Monoclinic Na3LiMn8O16 from first principles

The starting structure is that of NaV2O4 (Pm), with V replaced by Mn, and the Na on one of its sites replaced by Li.

VASP relaxed the atoms and the lattice in PBE+U, with PBE PAW potentials (Li_sv, O, Na_pv, Mn_pv), a 520 eV cutoff, Gaussian smearing of 0.05 eV, U = 3.9 eV on Mn d and 3×8×2 k-points along the computed cell's own vectors. r2SCAN was run once at that geometry, with no U, from the same starting spins. The spins are collinear and spin–orbit coupling is left out, so no moment has an orbital part. An atom's moment is the part within a sphere round it, so the atoms' moments needn't add up to the cell's. In a test, such moments on V to Ni lay typically 0.2 to 0.4 μB from measured ordered moments. In a test, a search of spin orders like the one below ended with antiparallel spins for three in four known antiferromagnets, and with parallel ones for seven in eight ferromagnets.

Computing times, on virtual CPUs of a shared Intel Xeon server
Method | k-points | Work | Runs | Total CPU time
PBE+U (VASP) | 3×8×2 | 1 cell of 28 atoms, relaxed | 4 | 2.6 h
r2SCAN (VASP) | 3×8×2 | 1 cell of 28 atoms, fixed geometry | 1 | 99 min
A total includes any relaxation, mostly from another method's geometry, and further runs for band edges, spin states, other properties or references, whose cells and meshes can differ.

The PBE+U formation energy is against the pure elements, each relaxed by the same method but with no U on Mn. It includes the fitted corrections of Wang et al. (2021) that the Materials Project uses: −0.687 eV for each O and −1.668 eV for each Mn. In a test on known compounds, such values lay typically 0.05 eV per atom from measured enthalpies, and over 0.18 in one case of ten. It doesn't show whether the crystal is stable against other compounds.

Net spin moment of the 28-atom cell: PBE+U gives 28.00 μB, r2SCAN gives 28.00 μB
Formation energy: PBE+U gives −1.994 eV/atom
Volume: PBE+U gives 10.48 Å³ per atom

In PBE+U the state given has parallel spins, and a gap at the computed k-points. Its spins started with sizes of 5 μB on Mn. The crystal was first relaxed from a start with parallel spins, and two other patterns of signs were then tried at that geometry. The first state is the one given. The nearest other had antiparallel spins that cancel, and lay 33 meV per atom of Mn above it. An order that wasn't tried may lie lower. The relaxation kept the symmetry of the atoms and their starting spins. Any distortions of under 0.02 Å were then averaged out.

The crystal is monoclinic (Pm). Its 28-atom cell in fractional coordinates:
a, b, c = 8.959, 2.904, 11.279 Å; α, β, γ = 90°, 90.12°, 90°
Li 0.7769 0 0.8282
O 0.474 0 0.8024
O 0.9719 0 0.6994
O 0.0264 0.5 0.3034
O 0.5261 0.5 0.1961
O 0.4333 0.5 0.5885
O 0.5688 0 0.4172
O 0.0646 0 0.0801
O 0.921 0.5 0.907
O 0.116 0.5 0.5207
O 0.8816 0 0.4822
O 0.383 0 0.0187
O 0.6176 0.5 0.9792
O 0.7147 0.5 0.6605
O 0.287 0 0.3499
O 0.7865 0 0.1516
O 0.2093 0.5 0.8484
Na 0.2499 0.5 0.1632
Na 0.75 0.5 0.3353
Na 0.249 0 0.6647
Mn 0.4293 0.5 0.3921
Mn 0.0806 0 0.4049
Mn 0.9177 0.5 0.5974
Mn 0.4201 0.5 0.9034
Mn 0.5721 0 0.6178
Mn 0.0666 0 0.8863
Mn 0.9251 0.5 0.1071
Mn 0.5806 0 0.0943

Spin moments in μB, in the same order of atoms:
PBE+U: 0.00 −0.08 −0.09 −0.08 −0.08 −0.04 −0.04 −0.03 −0.03 −0.11 −0.11 −0.11 −0.12 −0.08 −0.07 −0.07 −0.08 0.00 0.00 0.00 3.85 3.29 3.33 3.32 3.85 3.84 3.86 3.29
r2SCAN: 0.00 0.01 0.00 0.01 0.01 0.04 0.04 0.05 0.04 −0.02 −0.02 −0.02 −0.03 −0.01 −0.01 −0.01 −0.01 0.00 0.00 0.00 3.70 3.06 3.11 3.10 3.70 3.68 3.71 3.06